Relaxed structures: Ge3Si3N8

In Ge3Si3N8, one Si atom in 6 (site 2 of 3) was replaced by Al, Sb or Ce. All runs used one cell of 28 atoms, in which the atoms and the lattice relaxed.

Al substituting for Si (site 2 of 3) in Ge3Si3N8 (Pm), 1 in 6, spin-polarized, relaxed in PBE (VASP):
28
Lattice="0 -6.0566 0 7.9126 0 0.0187 3.9727 3.0283 6.9149" pbc="T T T"
N 5.416 -3.027 0.221
N 5.416 -0.002 0.221
Ge 5.4 -4.542 1.235
Ge 5.408 -1.514 1.248
Si 2.284 -4.542 1.623
Si 2.282 -1.514 1.636
N 1.441 -3.028 2.088
N 1.441 -0.001 2.088
N 3.889 -4.542 2.269
N 6.933 -4.542 2.34
N 6.949 -1.514 2.318
N 3.901 -1.514 2.363
Si 7.729 -3.027 2.816
Si 7.729 -0.001 2.816
Si 4.208 -1.514 4.117
Al 4.215 1.514 4.085
N 5.024 -2.959 4.569
N 7.903 -3.013 4.564
N 5.024 -0.069 4.569
N 7.903 -0.016 4.564
N 10.515 -1.514 4.825
N 10.459 1.514 4.837
Ge 9.606 -3.034 5.3
Ge 9.606 0.006 5.3
Ge 6.433 -3.012 5.73
Ge 6.433 -0.017 5.73
N 6.421 -1.514 6.803
N 6.425 1.514 6.796

Sb substituting for Si (site 2 of 3) in Ge3Si3N8 (Pm), 1 in 6, relaxed in PBE (VASP):
28
Lattice="0 -6.1825 0 7.9136 0 0.1174 4.0595 3.0912 6.9788" pbc="T T T"
N 5.501 -3.057 0.219
N 5.501 -0.034 0.219
Ge 5.491 -4.637 1.155
Ge 5.454 -1.546 1.292
Si 2.311 -4.637 1.677
Si 2.343 -1.546 1.723
N 1.484 -3.092 2.107
N 1.484 0.001 2.107
N 3.96 -4.637 2.184
N 6.97 -4.637 2.364
N 6.977 -1.546 2.404
N 3.976 -1.546 2.469
Si 7.758 -3.088 2.892
Si 7.758 -0.003 2.892
Sb 4.507 1.546 4.123
Si 4.162 -1.546 4.242
N 7.893 -3.106 4.638
N 7.893 0.015 4.638
N 10.409 -1.546 4.825
N 10.445 1.546 4.777
N 4.932 -2.848 5.017
N 4.932 -0.244 5.017
Ge 9.604 -3.114 5.342
Ge 9.604 0.022 5.342
Ge 6.538 -3.059 5.904
Ge 6.538 -0.032 5.904
N 6.633 -1.546 6.941
N 6.562 1.546 6.934
